Relaxed structures: MnCoNi6

One point defect at a time was put into MnCoNi6: Ni-on-Co antisite; Ni vacancy (next to 4 Co and 8 Ni). The perfect cell has 32 atoms. Its lattice was held, and the atoms relaxed.

A neutral Ni-on-Co antisite in MnCoNi6 (P4/mmm), 32-atom cell, spin-polarized, relaxed in PBEsol (VASP):
{"group": "I4/mmm", "cell": {"a": 6.971, "c": 14.006}, "sites": [["Co", "2b", 0, 0, 0.5], ["Co", "4c", 0, 0.5, 0], ["Mn", "4d", 0, 0.5, 0.25], ["Mn", "4e", 0, 0, 0.2498], ["Ni", "2a", 0, 0, 0], ["Ni", "8f", 0.25, 0.25, 0.25], ["Ni", "8h", 0.2496, 0.2496, 0.5], ["Ni", "16n", 0, 0.2498, 0.3779], ["Ni", "16n", 0, 0.2509, 0.1227]]}
